Relaxed structures: ZrRu

In ZrRu, every Zr atom was replaced by Ti or V. Each began in the structure of ZrRu, and the atoms and the lattice relaxed within its symmetry.

TiRu (Pm-3m), held on the lattice of ZrRu, relaxed in PBEsol (VASP):
{"group": "Pm-3m", "cell": {"a": 3.232}, "sites": [["Ru", "1a", 0, 0, 0], ["Ti", "1b", 0.5, 0.5, 0.5]]}
